Relaxed structures: VTlF2

The outermost plane of Tl on both faces of a (11-20) film of VTlF2 was replaced by Al, Ga or In. The film has 24 atoms in its cell. They relaxed, at the in-plane lattice that an earlier step gave it.

A (11-20) film of VTlF2, about 10 Å thick (on the ordered crystal's own axes), spin-polarized, relaxed in PBEsol:
24
Lattice="8.5188 -0.0001 0 -1.251 5.5143 0 0 0 21.1613" pbc="T T F"
V 4.259 0 6.646
F 4.688 1.916 6.591
Tl -0.625 2.757 6.612
F 2.58 3.598 6.591
V 3.634 2.757 8.088
Tl 0 0 8.152
F 3.152 0.73 8.19
F 4.116 4.784 8.19
V 4.259 0 9.798
F 4.694 2.024 9.75
Tl -0.625 2.757 9.831
F 2.574 3.49 9.75
Tl 0 0 11.331
F 3.199 0.733 11.411
V 3.634 2.757 11.364
F 4.069 4.781 11.411
F 4.742 2.027 12.971
Tl -0.625 2.757 13.009
F 2.526 3.487 12.971
V 4.259 0 13.073
Tl 0 0 14.55
V 3.634 2.757 14.515
F 3.205 0.841 14.57
F 4.062 4.673 14.57

A (11-20) film of VTlF2, about 10 Å thick (on the ordered crystal's own axes), spin-polarized, relaxed in r2SCAN:
24
Lattice="8.5188 -0.0001 0 -1.251 5.5143 0 0 0 21.1613" pbc="T T F"
Tl -0.625 2.757 6.542
V 4.259 0 6.633
F 4.784 1.925 6.612
F 2.484 3.59 6.612
Tl 0 0 8.103
V 3.634 2.757 8.089
F 3.114 0.704 8.168
F 4.154 4.81 8.168
V 4.259 0 9.795
F 4.736 2.031 9.751
Tl -0.625 2.757 9.819
F 2.531 3.483 9.751
Tl 0 0 11.343
F 3.157 0.726 11.411
V 3.634 2.757 11.366
F 4.111 4.788 11.411
F 4.779 2.053 12.993
F 2.488 3.461 12.993
V 4.259 0 13.073
Tl -0.625 2.757 13.058
F 3.11 0.832 14.549
V 3.634 2.757 14.529
F 4.158 4.682 14.549
Tl 0 0 14.619

A (11-20) film of VTlF2, about 10 Å thick (on the ordered crystal's own axes), with Al for the outermost Tl, spin-polarized, relaxed in PBEsol:
24
Lattice="8.5188 -0.0001 0 -1.251 5.5143 0 0 0 20.9775" pbc="T T F"
F 4.645 1.908 6.463
F 2.623 3.607 6.463
V 4.259 0 6.56
Al -0.625 2.757 7.332
Tl 0 0 7.756
V 3.634 2.757 7.981
F 3.158 0.729 8.096
F 4.11 4.785 8.096
V 4.259 0 9.707
F 4.688 2.025 9.655
F 2.58 3.489 9.655
Tl -0.625 2.757 10.101
Tl 0 0 10.876
F 3.206 0.732 11.322
V 3.634 2.757 11.271
F 4.062 4.782 11.322
F 4.735 2.028 12.881
F 2.532 3.486 12.881
V 4.259 0 12.996
Tl -0.625 2.757 13.221
Al 0 0 13.646
V 3.634 2.757 14.417
F 3.248 0.849 14.515
F 4.02 4.665 14.515

A (11-20) film of VTlF2, about 10 Å thick (on the ordered crystal's own axes), with Al for the outermost Tl, spin-polarized, relaxed in r2SCAN:
24
Lattice="8.5188 -0.0001 0 -1.251 5.5143 0 0 0 20.9775" pbc="T T F"
V 4.259 0 6.541
F 4.725 1.922 6.47
F 2.543 3.592 6.47
Al -0.625 2.757 7.319
Tl 0 0 7.752
V 3.634 2.757 7.981
F 3.121 0.704 8.071
F 4.147 4.81 8.071
V 4.259 0 9.702
F 4.724 2.031 9.655
F 2.544 3.483 9.655
Tl -0.625 2.757 10.095
Tl 0 0 10.883
F 3.169 0.726 11.323
V 3.634 2.757 11.275
F 4.098 4.788 11.323
F 4.772 2.053 12.906
F 2.496 3.461 12.906
V 4.259 0 12.996
Tl -0.625 2.757 13.225
Al 0 0 13.658
V 3.634 2.757 14.437
F 3.169 0.835 14.507
F 4.099 4.679 14.507

A (11-20) film of VTlF2, about 10 Å thick (on the ordered crystal's own axes), with Ga for the outermost Tl, spin-polarized, relaxed in PBEsol:
24
Lattice="8.5188 -0.0001 0 -1.251 5.5143 0 0 0 20.9775" pbc="T T F"
F 4.651 1.908 6.471
F 2.617 3.606 6.471
V 4.259 0 6.562
Ga -0.625 2.757 7.27
Tl 0 0 7.79
V 3.634 2.757 7.984
F 3.156 0.729 8.097
F 4.112 4.785 8.097
V 4.259 0 9.708
F 4.689 2.025 9.655
F 2.579 3.49 9.655
Tl -0.625 2.757 10.064
Tl 0 0 10.913
F 3.205 0.732 11.322
V 3.634 2.757 11.27
F 4.063 4.782 11.322
F 4.737 2.028 12.88
F 2.53 3.486 12.88
V 4.259 0 12.994
Tl -0.625 2.757 13.187
Ga 0 0 13.708
V 3.634 2.757 14.415
F 3.242 0.849 14.507
F 4.026 4.665 14.507

A (11-20) film of VTlF2, about 10 Å thick (on the ordered crystal's own axes), with Ga for the outermost Tl, spin-polarized, relaxed in r2SCAN:
24
Lattice="8.5188 -0.0001 0 -1.251 5.5143 0 0 0 20.9775" pbc="T T F"
V 4.259 0 6.543
F 4.743 1.921 6.487
F 2.525 3.593 6.487
Ga -0.625 2.757 7.227
Tl 0 0 7.791
V 3.634 2.757 7.985
F 3.117 0.703 8.072
F 4.151 4.811 8.072
V 4.259 0 9.703
F 4.726 2.03 9.654
F 2.542 3.484 9.654
Tl -0.625 2.757 10.045
Tl 0 0 10.932
F 3.168 0.727 11.323
V 3.634 2.757 11.275
F 4.1 4.787 11.323
F 4.776 2.054 12.905
F 2.492 3.461 12.905
V 4.259 0 12.992
Tl -0.625 2.757 13.186
Ga 0 0 13.751
V 3.634 2.757 14.434
F 3.151 0.836 14.49
F 4.117 4.679 14.49

A (11-20) film of VTlF2, about 10 Å thick (on the ordered crystal's own axes), with In for the outermost Tl, spin-polarized, relaxed in PBEsol:
24
Lattice="8.5188 -0.0001 0 -1.251 5.5143 0 0 0 20.9775" pbc="T T F"
F 4.683 1.915 6.498
F 2.584 3.6 6.498
V 4.259 0 6.555
In -0.625 2.757 6.625
Tl 0 0 8.01
V 3.634 2.757 7.994
F 3.152 0.728 8.097
F 4.116 4.786 8.097
V 4.259 0 9.706
F 4.693 2.024 9.658
F 2.575 3.49 9.658
Tl -0.625 2.757 9.776
Tl 0 0 11.202
F 3.201 0.733 11.32
V 3.634 2.757 11.272
F 4.067 4.781 11.32
F 4.741 2.029 12.881
F 2.527 3.486 12.881
V 4.259 0 12.983
Tl -0.625 2.757 12.967
In 0 0 14.353
V 3.634 2.757 14.423
F 3.21 0.842 14.479
F 4.058 4.672 14.479

A (11-20) film of VTlF2, about 10 Å thick (on the ordered crystal's own axes), with In for the outermost Tl, spin-polarized, relaxed in r2SCAN:
24
Lattice="8.5188 -0.0001 0 -1.251 5.5143 0 0 0 20.9775" pbc="T T F"
V 4.259 0 6.542
F 4.778 1.924 6.523
In -0.625 2.757 6.533
F 2.49 3.59 6.523
Tl 0 0 7.962
V 3.634 2.757 7.998
F 3.113 0.702 8.077
F 4.155 4.812 8.077
V 4.259 0 9.703
F 4.737 2.031 9.66
F 2.531 3.484 9.66
Tl -0.625 2.757 9.75
Tl 0 0 11.227
F 3.157 0.726 11.318
V 3.634 2.757 11.275
F 4.111 4.788 11.318
F 4.78 2.055 12.901
F 2.488 3.459 12.901
V 4.259 0 12.979
Tl -0.625 2.757 13.015
In 0 0 14.444
V 3.634 2.757 14.435
F 3.115 0.833 14.455
F 4.153 4.681 14.455
